Relaxed structures: HfSnTe4

Hydrostatic pressure was applied to HfSnTe4. The atoms and the lattice relaxed at each pressure.

HfSnTe4 (P-3m1), relaxed in rev-vdW-DF2 (Quantum ESPRESSO):
{"group": "P-3m1", "cell": {"a": 4.035, "c": 26.662}, "sites": [["Hf", "2c", 0, 0, 0.1241], ["Sn", "2c", 0, 0, 0.3766], ["Te", "2d", "1/3", "2/3", 0.1888], ["Te", "2d", "1/3", "2/3", 0.4456], ["Te", "2d", "1/3", "2/3", 0.6912], ["Te", "2d", "1/3", "2/3", 0.9406]]}

HfSnTe4 (P-3m1), relaxed in BEEF-vdW (VASP):
{"group": "P-3m1", "cell": {"a": 4.089, "c": 28.172}, "sites": [["Hf", "2c", 0, 0, 0.1237], ["Sn", "2c", 0, 0, 0.3753], ["Te", "2d", "1/3", "2/3", 0.185], ["Te", "2d", "1/3", "2/3", 0.4402], ["Te", "2d", "1/3", "2/3", 0.6893], ["Te", "2d", "1/3", "2/3", 0.9377]]}

HfSnTe4 (P-3m1), at 2 GPa, relaxed in r2SCAN+D3(BJ) (VASP):
{"group": "P-3m1", "cell": {"a": 3.998, "c": 25.796}, "sites": [["Hf", "2c", 0, 0, 0.1241], ["Sn", "2c", 0, 0, 0.3751], ["Te", "2d", "1/3", "2/3", 0.1904], ["Te", "2d", "1/3", "2/3", 0.4441], ["Te", "2d", "1/3", "2/3", 0.6935], ["Te", "2d", "1/3", "2/3", 0.9422]]}

HfSnTe4 (P-3m1), at 2 GPa, relaxed in rev-vdW-DF2 (Quantum ESPRESSO):
{"group": "P-3m1", "cell": {"a": 3.975, "c": 25.706}, "sites": [["Hf", "2c", 0, 0, 0.1244], ["Sn", "2c", 0, 0, 0.3763], ["Te", "2d", "1/3", "2/3", 0.1919], ["Te", "2d", "1/3", "2/3", 0.4499], ["Te", "2d", "1/3", "2/3", 0.6943], ["Te", "2d", "1/3", "2/3", 0.9432]]}

HfSnTe4 (P-3m1), at 2 GPa, relaxed in BEEF-vdW (VASP):
{"group": "P-3m1", "cell": {"a": 4.026, "c": 26.524}, "sites": [["Hf", "2c", 0, 0, 0.1238], ["Sn", "2c", 0, 0, 0.3753], ["Te", "2d", "1/3", "2/3", 0.1893], ["Te", "2d", "1/3", "2/3", 0.4451], ["Te", "2d", "1/3", "2/3", 0.6935], ["Te", "2d", "1/3", "2/3", 0.9418]]}

HfSnTe4 (P-3m1), at 4 GPa, relaxed in r2SCAN+D3(BJ) (VASP):
{"group": "P-3m1", "cell": {"a": 3.954, "c": 25.222}, "sites": [["Hf", "2c", 0, 0, 0.1243], ["Sn", "2c", 0, 0, 0.3752], ["Te", "2d", "1/3", "2/3", 0.1924], ["Te", "2d", "1/3", "2/3", 0.4462], ["Te", "2d", "1/3", "2/3", 0.695], ["Te", "2d", "1/3", "2/3", 0.9437]]}

HfSnTe4 (P-3m1), at 4 GPa, relaxed in rev-vdW-DF2 (Quantum ESPRESSO):
{"group": "P-3m1", "cell": {"a": 3.921, "c": 25.328}, "sites": [["Hf", "2c", 0, 0, 0.1242], ["Sn", "2c", 0, 0, 0.3754], ["Te", "2d", "1/3", "2/3", 0.1932], ["Te", "2d", "1/3", "2/3", 0.4509], ["Te", "2d", "1/3", "2/3", 0.6964], ["Te", "2d", "1/3", "2/3", 0.9447]]}

HfSnTe4 (P-3m1), at 4 GPa, relaxed in BEEF-vdW (VASP):
{"group": "P-3m1", "cell": {"a": 3.967, "c": 25.879}, "sites": [["Hf", "2c", 0, 0, 0.1239], ["Sn", "2c", 0, 0, 0.3753], ["Te", "2d", "1/3", "2/3", 0.1915], ["Te", "2d", "1/3", "2/3", 0.4485], ["Te", "2d", "1/3", "2/3", 0.6955], ["Te", "2d", "1/3", "2/3", 0.9437]]}

HfSnTe4 (P-3m1), at 8 GPa, relaxed in r2SCAN+D3(BJ) (VASP):
{"group": "P-3m1", "cell": {"a": 3.858, "c": 24.731}, "sites": [["Hf", "2c", 0, 0, 0.1243], ["Sn", "2c", 0, 0, 0.375], ["Te", "2d", "1/3", "2/3", 0.1945], ["Te", "2d", "1/3", "2/3", 0.4494], ["Te", "2d", "1/3", "2/3", 0.6973], ["Te", "2d", "1/3", "2/3", 0.9458]]}

HfSnTe4 (P-3m1), at 8 GPa, relaxed in rev-vdW-DF2 (Quantum ESPRESSO):
{"group": "P-3m1", "cell": {"a": 3.827, "c": 24.935}, "sites": [["Hf", "2c", 0, 0, 0.1239], ["Sn", "2c", 0, 0, 0.3742], ["Te", "2d", "1/3", "2/3", 0.1948], ["Te", "2d", "1/3", "2/3", 0.4514], ["Te", "2d", "1/3", "2/3", 0.6992], ["Te", "2d", "1/3", "2/3", 0.9469]]}

HfSnTe4 (P-3m1), at 8 GPa, relaxed in BEEF-vdW (VASP):
{"group": "P-3m1", "cell": {"a": 3.865, "c": 25.321}, "sites": [["Hf", "2c", 0, 0, 0.1238], ["Sn", "2c", 0, 0, 0.3745], ["Te", "2d", "1/3", "2/3", 0.1938], ["Te", "2d", "1/3", "2/3", 0.4509], ["Te", "2d", "1/3", "2/3", 0.6983], ["Te", "2d", "1/3", "2/3", 0.946]]}
